Relaxed structures: Ga3AlP4

In Ga3AlP4, one Ga atom in 12 (site 2 of 2) was replaced by Si, In or Sn. All runs used one cell of 32 atoms, in which the atoms and the lattice relaxed.

Si substituting for Ga (site 2 of 2) in Ga3AlP4 (Pmm2), 1 in 12, relaxed in PBEsol (VASP):
{"group": "Fmm2", "cell": {"a": 15.33, "b": 15.337, "c": 10.889}, "sites": [["Al", "8b", 0.25, 0.25, 0.1254], ["Al", "8c", 0, 0.2493, 0.6274], ["Ga", "4a", 0, 0, 0.1248], ["Ga", "8d", 0.2494, 0, 0.6223], ["Ga", "16e", 0.1236, 0.1254, 0.8744], ["Ga", "16e", 0.126, 0.1232, 0.3755], ["P", "8c", 0, 0.1209, 0.5038], ["P", "8c", 0, 0.1258, 0.0008], ["P", "8d", 0.1212, 0, 0.7457], ["P", "8d", 0.1261, 0, 0.2487], ["P", "16e", 0.1249, 0.2491, 0.2515], ["P", "16e", 0.249, 0.1247, 0.9991], ["Si", "4a", 0, 0, 0.6247]]}

In substituting for Ga (site 2 of 2) in Ga3AlP4 (Pmm2), 1 in 12, relaxed in PBEsol (VASP):
{"group": "Fmm2", "cell": {"a": 15.471, "b": 15.479, "c": 10.947}, "sites": [["Al", "8b", 0.25, 0.25, 0.1247], ["Al", "8d", 0.2481, 0, 0.625], ["Ga", "4a", 0, 0, 0.6253], ["Ga", "8c", 0, 0.248, 0.6249], ["Ga", "16e", 0.1254, 0.1263, 0.8726], ["Ga", "16e", 0.1258, 0.1259, 0.3774], ["In", "4a", 0, 0, 0.125], ["P", "8c", 0, 0.1239, 0.5003], ["P", "8c", 0, 0.1321, 0.9932], ["P", "8d", 0.1237, 0, 0.7503], ["P", "8d", 0.1319, 0, 0.2576], ["P", "16e", 0.1251, 0.2491, 0.249], ["P", "16e", 0.2491, 0.1254, 0.0005]]}

Sn substituting for Ga (site 2 of 2) in Ga3AlP4 (Pmm2), 1 in 12, relaxed in PBEsol (VASP):
{"group": "Fmm2", "cell": {"a": 15.459, "b": 15.469, "c": 10.942}, "sites": [["Al", "8b", 0.25, 0.25, 0.1254], ["Al", "8c", 0, 0.2475, 0.127], ["Ga", "4a", 0, 0, 0.1246], ["Ga", "8d", 0.2473, 0, 0.1229], ["Ga", "16e", 0.1254, 0.1268, 0.8779], ["Ga", "16e", 0.1273, 0.1251, 0.372], ["P", "8c", 0, 0.1242, 0.0003], ["P", "8c", 0, 0.1326, 0.4921], ["P", "8d", 0.1243, 0, 0.2493], ["P", "8d", 0.1327, 0, 0.7572], ["P", "16e", 0.1254, 0.2495, 0.7498], ["P", "16e", 0.2495, 0.1252, 0.5009], ["Sn", "4a", 0, 0, 0.6247]]}
